Relaxed structures: TiSe

In TiSe, every Ti atom was replaced by V, Zr or Hf. Each began in the structure of TiSe, and the atoms and the lattice relaxed within its symmetry.

TiSe (P-6m2), relaxed in PBEsol+SOC (VASP):
{"group": "P-6m2", "cell": {"a": 3.371, "c": 3.361}, "sites": [["Se", "1d", "1/3", "2/3", 0.5], ["Ti", "1a", 0, 0, 0]]}

TiSe (P-6m2), relaxed in LAK (VASP):
{"group": "P-6m2", "cell": {"a": 3.454, "c": 3.414}, "sites": [["Se", "1d", "1/3", "2/3", 0.5], ["Ti", "1a", 0, 0, 0]]}

VSe (P-6m2), relaxed in PBEsol+SOC (VASP):
{"group": "P-6m2", "cell": {"a": 3.277, "c": 3.229}, "sites": [["Se", "1d", "1/3", "2/3", 0.5], ["V", "1a", 0, 0, 0]]}

VSe (P-6m2), relaxed in LAK (VASP):
{"group": "P-6m2", "cell": {"a": 3.345, "c": 3.273}, "sites": [["Se", "1d", "1/3", "2/3", 0.5], ["V", "1a", 0, 0, 0]]}

VSe (P-6m2), relaxed in HSE06 (our DFT code):
{"group": "P-6m2", "cell": {"a": 3.262, "c": 3.22}, "sites": [["Se", "1d", "1/3", "2/3", 0.5], ["V", "1a", 0, 0, 0]]}

ZrSe (P-6m2), relaxed in PBEsol+SOC (VASP):
{"group": "P-6m2", "cell": {"a": 3.532, "c": 3.602}, "sites": [["Se", "1d", "1/3", "2/3", 0.5], ["Zr", "1a", 0, 0, 0]]}

ZrSe (P-6m2), relaxed in LAK (VASP):
{"group": "P-6m2", "cell": {"a": 3.623, "c": 3.669}, "sites": [["Se", "1d", "1/3", "2/3", 0.5], ["Zr", "1a", 0, 0, 0]]}

HfSe (P-6m2), relaxed in r2SCAN (our DFT code):
{"group": "P-6m2", "cell": {"a": 3.516, "c": 3.612}, "sites": [["Hf", "1a", 0, 0, 0], ["Se", "1d", "1/3", "2/3", 0.5]]}

HfSe (P-6m2), relaxed in PBEsol+SOC (VASP):
{"group": "P-6m2", "cell": {"a": 3.471, "c": 3.594}, "sites": [["Hf", "1a", 0, 0, 0], ["Se", "1d", "1/3", "2/3", 0.5]]}

HfSe (P-6m2), relaxed in LAK (VASP):
{"group": "P-6m2", "cell": {"a": 3.545, "c": 3.64}, "sites": [["Hf", "1a", 0, 0, 0], ["Se", "1d", "1/3", "2/3", 0.5]]}

HfSe (P-6m2), relaxed in HSE06 (our DFT code):
{"group": "P-6m2", "cell": {"a": 3.506, "c": 3.609}, "sites": [["Hf", "1a", 0, 0, 0], ["Se", "1d", "1/3", "2/3", 0.5]]}

HfSe (P-6m2), held on the lattice of TiSe, relaxed in r2SCAN (our DFT code):
{"group": "P-6m2", "cell": {"a": 3.418, "c": 3.38}, "sites": [["Hf", "1a", 0, 0, 0], ["Se", "1d", "1/3", "2/3", 0.5]]}

HfSe (P-6m2), held on the lattice of TiSe, relaxed in PBEsol (our DFT code):
{"group": "P-6m2", "cell": {"a": 3.368, "c": 3.357}, "sites": [["Hf", "1a", 0, 0, 0], ["Se", "1d", "1/3", "2/3", 0.5]]}

HfSe (P-6m2), held on the lattice of TiSe, relaxed in BEEF-vdW (VASP):
{"group": "P-6m2", "cell": {"a": 3.431, "c": 3.409}, "sites": [["Hf", "1a", 0, 0, 0], ["Se", "1d", "1/3", "2/3", 0.5]]}

HfSe (P-6m2), held on the lattice of TiSe, relaxed in PBEsol+SOC (VASP):
{"group": "P-6m2", "cell": {"a": 3.371, "c": 3.361}, "sites": [["Hf", "1a", 0, 0, 0], ["Se", "1d", "1/3", "2/3", 0.5]]}

HfSe (P-6m2), held on the lattice of TiSe, relaxed in LAK (VASP):
{"group": "P-6m2", "cell": {"a": 3.454, "c": 3.413}, "sites": [["Hf", "1a", 0, 0, 0], ["Se", "1d", "1/3", "2/3", 0.5]]}

HfSe (P-6m2), held on the lattice of TiSe, relaxed in HSE06 (our DFT code):
{"group": "P-6m2", "cell": {"a": 3.385, "c": 3.36}, "sites": [["Hf", "1a", 0, 0, 0], ["Se", "1d", "1/3", "2/3", 0.5]]}
